Relaxed structures: WRh3

In WRh3, one Rh atom in 18 was replaced by Fe, Ru or Cd. All runs used one cell of 24 atoms, in which the atoms and the lattice relaxed.

Fe substituting for Rh in WRh3 (P63/mmc), 1 in 18, spin-polarized, relaxed in r2SCAN:
24
Lattice="-2.7249 4.7276 4.3379 -2.7249 -4.7276 4.3379 5.4494 0 4.3377" pbc="T T T"
Rh -0.007 -1.576 3.258
Rh -1.364 0.79 3.255
Rh 1.361 0.808 3.254
Rh -2.725 -3.15 5.422
W -0.002 -3.133 5.441
Rh -1.357 -0.804 5.44
Rh 1.354 -0.807 5.435
Rh 4.082 -0.782 5.417
W -2.725 1.577 5.422
Rh -0.002 1.572 5.428
W 2.726 1.594 5.403
Rh -1.358 3.946 5.428
Rh 1.363 -3.919 7.591
W -2.699 -1.575 7.59
Fe 0 -1.597 7.591
W 2.699 -1.575 7.592
Rh -4.086 0.79 7.589
Rh -1.358 0.786 7.591
Rh 1.357 0.786 7.592
W 0 3.156 7.591
Rh 2.732 3.152 7.586
Rh -1.354 -0.807 9.747
Rh 1.356 -0.804 9.743
Rh 0.002 1.572 9.755

Fe substituting for Rh in WRh3 (P63/mmc), 1 in 18, spin-polarized, relaxed in PBEsol:
24
Lattice="-2.7081 4.7001 4.3175 -2.7081 -4.7001 4.3175 5.4155 0 4.3171" pbc="T T T"
Rh -0.003 -1.564 3.24
Rh -1.357 0.78 3.242
Rh 1.36 0.801 3.243
Rh -2.708 -3.136 5.397
W -0.002 -3.107 5.426
Rh -1.34 -0.795 5.423
Rh 1.335 -0.797 5.421
Rh 4.058 -0.778 5.395
W -2.708 1.57 5.397
Rh -0.003 1.564 5.401
W 2.709 1.594 5.367
Rh -1.35 3.922 5.399
Rh 1.347 -3.899 7.55
W -2.675 -1.569 7.554
Fe 0 -1.577 7.555
W 2.674 -1.569 7.557
Rh -4.059 0.78 7.552
Rh -1.343 0.77 7.557
Rh 1.342 0.77 7.553
W 0 3.134 7.555
Rh 2.71 3.136 7.553
Rh -1.336 -0.797 9.69
Rh 1.34 -0.795 9.688
Rh 0.002 1.564 9.709

Fe substituting for Rh in WRh3 (P63/mmc), 1 in 18, spin-polarized, relaxed in r2SCAN+rVV10:
24
Lattice="-2.7162 4.7124 4.3273 -2.7162 -4.7124 4.3273 5.4321 0 4.3271" pbc="T T T"
Rh -1.359 0.786 3.247
Rh 1.356 0.805 3.246
Rh -0.007 -1.57 3.25
Rh -2.716 -3.141 5.409
W -0.001 -3.123 5.429
Rh -1.351 -0.8 5.426
Rh 1.348 -0.803 5.422
Rh 4.07 -0.779 5.404
W -2.716 1.572 5.409
Rh -0.002 1.566 5.414
W 2.717 1.589 5.389
Rh -1.354 3.933 5.414
Rh 1.359 -3.908 7.572
W -2.69 -1.57 7.572
Fe 0 -1.59 7.573
W 2.69 -1.57 7.574
Rh -4.074 0.786 7.571
Rh -1.352 0.782 7.572
Rh 1.352 0.782 7.573
W 0 3.146 7.573
Rh 2.723 3.142 7.568
Rh -1.349 -0.803 9.724
Rh 1.351 -0.8 9.719
Rh 0.002 1.566 9.731

Fe substituting for Rh in WRh3 (P63/mmc), 1 in 18, spin-polarized, relaxed in HSE06 (doubtful):
24
Lattice="-2.7166 4.713 4.3184 -2.7166 -4.713 4.3184 5.4323 0 4.3179" pbc="T T T"
Rh -0.012 -1.574 3.249
Rh -1.356 0.792 3.244
Rh 1.351 0.811 3.235
Rh -2.717 -3.136 5.398
W -0.002 -3.134 5.404
Rh -1.363 -0.81 5.406
Rh 1.354 -0.805 5.403
Rh 4.068 -0.78 5.387
W -2.717 1.568 5.398
Rh 0.005 1.569 5.407
W 2.718 1.579 5.392
Rh -1.352 3.933 5.409
Rh 2.728 3.139 7.547
Rh 1.364 -3.902 7.56
W -2.703 -1.567 7.558
Fe 0 -1.588 7.557
W 2.702 -1.567 7.555
Rh -4.077 0.792 7.552
Rh -1.361 0.789 7.552
Rh 1.36 0.789 7.561
W 0 3.15 7.557
Rh -1.355 -0.805 9.711
Rh 1.362 -0.81 9.707
Rh -0.006 1.569 9.707

Ru substituting for Rh in WRh3 (P63/mmc), 1 in 18, relaxed in r2SCAN:
24
Lattice="-2.7283 4.7371 4.343 -2.7283 -4.7371 4.343 5.4565 0 4.343" pbc="T T T"
Rh -0.001 -1.579 3.257
Rh -1.368 0.788 3.261
Rh 1.369 0.788 3.262
Rh -2.728 -3.153 5.429
W -0.001 -3.151 5.446
Rh -1.364 -0.789 5.434
Rh 1.361 -0.794 5.434
Rh 4.092 -0.787 5.428
W -2.728 1.582 5.429
Rh -0.002 1.582 5.425
W 2.729 1.586 5.412
Rh -1.364 3.95 5.43
Rh 1.36 -3.949 7.596
W -2.718 -1.583 7.6
Ru 0 -1.577 7.6
W 2.718 -1.583 7.6
Rh -4.089 0.788 7.596
Rh -1.363 0.786 7.601
Rh 1.362 0.786 7.6
W 0 3.152 7.6
Rh 2.729 3.158 7.6
Rh -1.361 -0.794 9.767
Rh 1.364 -0.789 9.766
Rh 0.002 1.582 9.776

Ru substituting for Rh in WRh3 (P63/mmc), 1 in 18, relaxed in PBEsol:
24
Lattice="-2.7157 4.7144 4.3282 -2.7157 -4.7144 4.3282 5.4312 0 4.3281" pbc="T T T"
Rh -0.001 -1.57 3.246
Rh -1.359 0.783 3.25
Rh 1.36 0.784 3.25
Rh -2.716 -3.141 5.41
W -0.001 -3.137 5.426
Rh -1.356 -0.784 5.416
Rh 1.353 -0.789 5.415
Rh 4.075 -0.783 5.409
W -2.716 1.574 5.41
Rh -0.002 1.573 5.407
W 2.717 1.577 5.395
Rh -1.359 3.932 5.411
Rh 1.355 -3.931 7.571
W -2.706 -1.575 7.574
Ru 0 -1.567 7.574
W 2.706 -1.575 7.574
Rh -4.072 0.783 7.571
Rh -1.355 0.781 7.575
Rh 1.355 0.781 7.574
W 0 3.138 7.574
Rh 2.716 3.145 7.574
Rh -1.354 -0.789 9.734
Rh 1.356 -0.784 9.733
Rh 0.001 1.573 9.742

Ru substituting for Rh in WRh3 (P63/mmc), 1 in 18, relaxed in r2SCAN+rVV10:
24
Lattice="-2.7199 4.7222 4.3327 -2.7199 -4.7222 4.3327 5.4397 0 4.3326" pbc="T T T"
Rh -0.001 -1.573 3.25
Rh -1.362 0.785 3.253
Rh 1.363 0.785 3.254
Rh -2.72 -3.144 5.416
W -0.001 -3.142 5.432
Rh -1.359 -0.786 5.421
Rh 1.356 -0.791 5.421
Rh 4.08 -0.784 5.415
W -2.72 1.577 5.416
Rh -0.002 1.577 5.412
W 2.721 1.581 5.399
Rh -1.36 3.938 5.417
Rh 1.356 -3.937 7.578
W -2.71 -1.578 7.582
Ru 0 -1.571 7.582
W 2.71 -1.578 7.582
Rh -4.077 0.785 7.579
Rh -1.358 0.783 7.583
Rh 1.358 0.783 7.582
W 0 3.142 7.582
Rh 2.721 3.149 7.582
Rh -1.356 -0.791 9.744
Rh 1.359 -0.786 9.743
Rh 0.002 1.577 9.752

Ru substituting for Rh in WRh3 (P63/mmc), 1 in 18, relaxed in HSE06:
24
Lattice="-2.7164 4.7159 4.3128 -2.7164 -4.7159 4.3128 5.4326 0 4.3126" pbc="T T T"
Rh 0 -1.57 3.233
Rh -1.362 0.782 3.24
Rh 1.364 0.786 3.242
Rh -2.716 -3.14 5.391
W -0.002 -3.137 5.407
Rh -1.356 -0.787 5.399
Rh 1.35 -0.792 5.397
Rh 4.074 -0.78 5.39
W -2.716 1.575 5.391
Rh -0.004 1.574 5.386
W 2.718 1.579 5.375
Rh -1.358 3.936 5.392
Rh 1.352 -3.93 7.54
W -2.706 -1.577 7.548
Ru 0 -1.568 7.547
W 2.706 -1.577 7.546
Rh -4.071 0.782 7.542
Rh -1.356 0.782 7.548
Rh 1.355 0.782 7.546
W 0 3.136 7.547
Rh 2.716 3.146 7.549
Rh -1.35 -0.792 9.697
Rh 1.356 -0.787 9.696
Rh 0.004 1.574 9.709

Cd substituting for Rh in WRh3 (P63/mmc), 1 in 18, relaxed in r2SCAN:
24
Lattice="-2.757 4.7308 4.3719 -2.757 -4.7308 4.3719 5.5128 0 4.3711" pbc="T T T"
Rh -0.013 -1.574 3.285
Rh -1.364 0.797 3.28
Rh 1.366 0.822 3.27
W 0.003 -3.204 5.381
Rh -1.405 -0.816 5.432
Rh 1.409 -0.806 5.423
Rh 4.135 -0.789 5.45
Rh -2.757 -3.154 5.465
W 2.752 1.527 5.548
W -2.757 1.564 5.465
Rh 0.003 1.566 5.468
Rh -1.379 3.942 5.479
W 2.832 -1.581 7.641
Rh -4.151 0.797 7.649
Rh -1.409 0.824 7.636
Rh 2.769 3.157 7.643
Rh 1.39 -3.908 7.659
W -2.833 -1.582 7.66
Cd -0.001 -1.512 7.65
Rh 1.408 0.824 7.664
W -0.001 3.164 7.65
Rh -0.005 1.566 9.833
Rh -1.411 -0.806 9.877
Rh 1.404 -0.816 9.869

Cd substituting for Rh in WRh3 (P63/mmc), 1 in 18, relaxed in PBEsol:
24
Lattice="-2.7418 4.7093 4.356 -2.7418 -4.7093 4.356 5.4828 0 4.3556" pbc="T T T"
Rh -0.01 -1.566 3.273
Rh -1.356 0.792 3.268
Rh 1.356 0.811 3.258
W 0.003 -3.184 5.368
Rh -2.742 -3.141 5.445
Rh -1.394 -0.808 5.413
Rh 1.398 -0.8 5.407
Rh 4.115 -0.784 5.433
W -2.742 1.559 5.445
Rh 0.003 1.558 5.449
W 2.738 1.525 5.522
Rh -1.374 3.925 5.456
Rh 1.385 -3.898 7.631
W -2.811 -1.573 7.632
W 2.811 -1.573 7.614
Cd 0 -1.514 7.623
Rh -4.128 0.792 7.622
Rh -1.397 0.817 7.611
Rh 1.396 0.817 7.635
Rh 2.751 3.143 7.616
W 0 3.151 7.623
Rh -1.399 -0.8 9.839
Rh 1.393 -0.808 9.833
Rh -0.004 1.558 9.797

Cd substituting for Rh in WRh3 (P63/mmc), 1 in 18, relaxed in r2SCAN+rVV10:
24
Lattice="-2.7478 4.7158 4.3606 -2.7478 -4.7158 4.3606 5.4945 0 4.36" pbc="T T T"
Rh -0.012 -1.568 3.277
Rh -1.359 0.794 3.272
Rh 1.361 0.818 3.262
W 0.003 -3.192 5.37
Rh -1.398 -0.813 5.419
Rh 1.402 -0.804 5.412
Rh 4.122 -0.786 5.437
Rh -2.748 -3.145 5.451
W 2.743 1.524 5.531
W -2.748 1.56 5.451
Rh 0.003 1.56 5.454
Rh -1.376 3.93 5.464
Rh 1.386 -3.898 7.639
W -2.821 -1.575 7.64
W 2.82 -1.575 7.621
Cd -0.001 -1.51 7.631
Rh -4.137 0.794 7.63
Rh -1.402 0.82 7.618
Rh 1.401 0.82 7.644
Rh 2.758 3.148 7.624
W -0.001 3.155 7.631
Rh -1.403 -0.804 9.85
Rh 1.397 -0.813 9.842
Rh -0.004 1.56 9.807

Cd substituting for Rh in WRh3 (P63/mmc), 1 in 18, relaxed in HSE06:
24
Lattice="-2.746 4.711 4.3462 -2.746 -4.711 4.3462 5.4899 0 4.3449" pbc="T T T"
Rh -0.019 -1.567 3.27
Rh -1.352 0.791 3.262
Rh 1.358 0.823 3.251
W 0.005 -3.197 5.34
Rh -2.746 -3.134 5.433
Rh -1.403 -0.816 5.397
Rh 1.407 -0.804 5.387
Rh 4.117 -0.782 5.412
W -2.746 1.552 5.433
Rh 0.004 1.561 5.431
W 2.739 1.514 5.524
Rh -1.373 3.929 5.451
Rh 1.386 -3.888 7.613
W -2.828 -1.576 7.615
W 2.826 -1.576 7.595
Cd -0.001 -1.498 7.605
Rh -4.14 0.791 7.603
Rh -1.41 0.822 7.59
Rh 1.407 0.822 7.62
Rh 2.763 3.144 7.594
W -0.001 3.15 7.605
Rh -1.409 -0.804 9.823
Rh 1.4 -0.816 9.813
Rh -0.006 1.561 9.779
